Relaxed structures: Cu2HgI4

A uniaxial stress strained Cu2HgI4 along [110]. Positive strain is tensile. The atoms and the rest of the lattice relaxed, so that the only stress is the imposed one.

Cu2HgI4 (I-42m), -2.4% uniaxial strain along [110], relaxed in PBE (VASP):
{"group": "Fmm2", "cell": {"a": 8.497, "b": 8.695, "c": 13.093}, "sites": [["Cu", "8b", 0.25, 0.25, 0.2512], ["Hg", "4a", 0, 0, 0.5017], ["I", "8c", 0, 0.2341, 0.134], ["I", "8d", 0.2338, 0, 0.8639]]}

Cu2HgI4 (I-42m), -1.2% uniaxial strain along [110], relaxed in PBE (VASP):
{"group": "Fmm2", "cell": {"a": 8.601, "b": 8.7, "c": 13.003}, "sites": [["Cu", "8b", 0.25, 0.25, 0.2506], ["Hg", "4a", 0, 0, 0.5008], ["I", "8c", 0, 0.2348, 0.1347], ["I", "8d", 0.2345, 0, 0.8643]]}

Cu2HgI4 (I-42m), +1.2% uniaxial strain along [110], relaxed in PBE (VASP):
{"group": "Fmm2", "cell": {"a": 8.713, "b": 8.81, "c": 12.826}, "sites": [["Cu", "8b", 0.25, 0.25, 0.2506], ["Hg", "4a", 0, 0, 0.5008], ["I", "8c", 0, 0.2364, 0.1351], ["I", "8d", 0.236, 0, 0.864]]}

Cu2HgI4 (I-42m), +2.4% uniaxial strain along [110], relaxed in PBE (VASP):
{"group": "Fmm2", "cell": {"a": 8.722, "b": 8.915, "c": 12.736}, "sites": [["Cu", "8b", 0.25, 0.25, 0.2511], ["Hg", "4a", 0, 0, 0.5015], ["I", "8c", 0, 0.2376, 0.1349], ["I", "8d", 0.2366, 0, 0.8634]]}

Cu2HgI4 (I-42m), +2.4% uniaxial strain along [110], other dimensions held, relaxed in PBE (VASP):
{"group": "Fmm2", "cell": {"a": 8.706, "b": 8.915, "c": 12.911}, "sites": [["Cu", "8b", 0.25, 0.25, 0.2512], ["Hg", "4a", 0, 0, 0.5015], ["I", "8c", 0, 0.2393, 0.1357], ["I", "8d", 0.2382, 0, 0.8624]]}
